Relaxed structures: Sr2Rh2GeSi

In Sr2Rh2GeSi, every Rh atom was replaced by Cu or Au. Each began in the structure of Sr2Rh2GeSi, and the atoms and the lattice relaxed within its symmetry.

Sr2Rh2GeSi (P4mm), relaxed in optB86b-vdW (VASP) (doubtful: it relaxed to a cell whose proportions differ from the given one's by over 8%):
{"group": "P4mm", "cell": {"a": 4.141, "c": 8.251}, "sites": [["Ge", "1a", 0, 0, 0.5275], ["Rh", "2c", 0, 0.5, 0.6967], ["Si", "1b", 0.5, 0.5, 0.8422], ["Sr", "1a", 0, 0, 0.0071], ["Sr", "1b", 0.5, 0.5, 0.3757]]}

Sr2Cu2GeSi (P4mm), relaxed in optB86b-vdW (VASP):
{"group": "P4mm", "cell": {"a": 4.336, "c": 6.995}, "sites": [["Cu", "2c", 0, 0.5, 0.6971], ["Ge", "1a", 0, 0, 0.503], ["Si", "1b", 0.5, 0.5, 0.8668], ["Sr", "1a", 0, 0, 0.0133], ["Sr", "1b", 0.5, 0.5, 0.3684]]}

Sr2Cu2GeSi (P4mm), relaxed in LDA (SIESTA):
{"group": "P4mm", "cell": {"a": 4.249, "c": 6.904}, "sites": [["Cu", "2c", 0, 0.5, 0.6968], ["Ge", "1a", 0, 0, 0.504], ["Si", "1b", 0.5, 0.5, 0.8662], ["Sr", "1a", 0, 0, 0.0144], ["Sr", "1b", 0.5, 0.5, 0.3677]]}

Sr2Au2GeSi (P4mm), relaxed in PBEsol (our DFT code):
{"group": "P4mm", "cell": {"a": 4.497, "c": 7.095}, "sites": [["Au", "2c", 0, 0.5, 0.6998], ["Ge", "1a", 0, 0, 0.485], ["Si", "1b", 0.5, 0.5, 0.8783], ["Sr", "1a", 0, 0, 0.016], ["Sr", "1b", 0.5, 0.5, 0.3669]]}

Sr2Au2GeSi (P4mm), relaxed in optB86b-vdW (VASP):
{"group": "P4mm", "cell": {"a": 4.545, "c": 7.104}, "sites": [["Au", "2c", 0, 0.5, 0.7009], ["Ge", "1a", 0, 0, 0.4796], ["Si", "1b", 0.5, 0.5, 0.8819], ["Sr", "1a", 0, 0, 0.0149], ["Sr", "1b", 0.5, 0.5, 0.3676]]}

Sr2Au2GeSi (P4mm), held on the lattice of Sr2Rh2GeSi, relaxed in r2SCAN (our DFT code):
{"group": "P4mm", "cell": {"a": 4.112, "c": 8.881}, "sites": [["Au", "2c", 0, 0.5, 0.6978], ["Ge", "1a", 0, 0, 0.5056], ["Si", "1b", 0.5, 0.5, 0.8632], ["Sr", "1a", 0, 0, 0.0019], ["Sr", "1b", 0.5, 0.5, 0.3796]]}

Sr2Au2GeSi (P4mm), held on the lattice of Sr2Rh2GeSi, relaxed in PBEsol (our DFT code):
{"group": "P4mm", "cell": {"a": 4.098, "c": 8.414}, "sites": [["Au", "2c", 0, 0.5, 0.6975], ["Ge", "1a", 0, 0, 0.4952], ["Si", "1b", 0.5, 0.5, 0.8736], ["Sr", "1a", 0, 0, 0.0122], ["Sr", "1b", 0.5, 0.5, 0.3697]]}

Sr2Au2GeSi (P4mm), held on the lattice of Sr2Rh2GeSi, relaxed in optB86b-vdW (VASP) (doubtful: it relaxed to a cell whose proportions differ from the given one's by over 8%):
{"group": "P4mm", "cell": {"a": 4.141, "c": 8.25}, "sites": [["Au", "2c", 0, 0.5, 0.6985], ["Ge", "1a", 0, 0, 0.4858], ["Si", "1b", 0.5, 0.5, 0.8809], ["Sr", "1a", 0, 0, 0.0173], ["Sr", "1b", 0.5, 0.5, 0.3648]]}
